Relaxed structures: Si3GeO8

In Si3GeO8, every Si atom was replaced by C or Sn. Each began in the structure of Si3GeO8, and the atoms and the lattice relaxed within its symmetry.

Si3GeO8 (C2), relaxed in AM05 (VASP):
{"group": "C2", "cell": {"a": 7.194, "b": 7.193, "c": 7.097, "beta": 90.33}, "sites": [["Ge", "2b", 0, 0.7005, 0.5], ["O", "4c", 0.0552, 0.8329, 0.2991], ["O", "4c", 0.0805, 0.1757, 0.1708], ["O", "4c", 0.162, 0.434, 0.9176], ["O", "4c", 0.1899, 0.556, 0.559], ["Si", "2a", 0, 0.3017, 0], ["Si", "4c", 0.1994, 0.0003, 0.2479]]}

Si3GeO8 (C2), relaxed in optB88-vdW (SIESTA):
{"group": "C2", "cell": {"a": 6.851, "b": 6.847, "c": 6.652, "beta": 90.16}, "sites": [["Ge", "2b", 0, 0.6732, 0.5], ["O", "4c", 0.0257, 0.8096, 0.274], ["O", "4c", 0.0386, 0.1968, 0.2025], ["O", "4c", 0.1886, 0.4704, 0.9519], ["O", "4c", 0.2076, 0.5213, 0.5394], ["Si", "2a", 0, 0.3296, 0], ["Si", "4c", 0.1711, 0.0006, 0.2461]]}

GeC3O8 (C2), relaxed in AM05 (VASP):
{"group": "C2", "cell": {"a": 5.918, "b": 5.909, "c": 6.166, "beta": 90.33}, "sites": [["C", "2a", 0, 0.3161, 0], ["C", "4c", 0.1802, 0.9937, 0.2177], ["Ge", "2b", 0, 0.7054, 0.5], ["O", "4c", 0.0357, 0.8144, 0.2334], ["O", "4c", 0.0459, 0.1979, 0.1876], ["O", "4c", 0.1801, 0.4725, 0.9582], ["O", "4c", 0.2232, 0.5107, 0.5764]]}

GeC3O8 (C2), relaxed in optB88-vdW (SIESTA):
{"group": "C2", "cell": {"a": 5.934, "b": 5.952, "c": 6.085, "beta": 90.18}, "sites": [["C", "2a", 0, 0.3192, 0], ["C", "4c", 0.1761, 0.9934, 0.2172], ["Ge", "2b", 0, 0.6995, 0.5], ["O", "4c", 0.03, 0.8126, 0.2283], ["O", "4c", 0.0382, 0.2012, 0.1945], ["O", "4c", 0.1842, 0.4789, 0.9651], ["O", "4c", 0.2255, 0.5046, 0.5715]]}
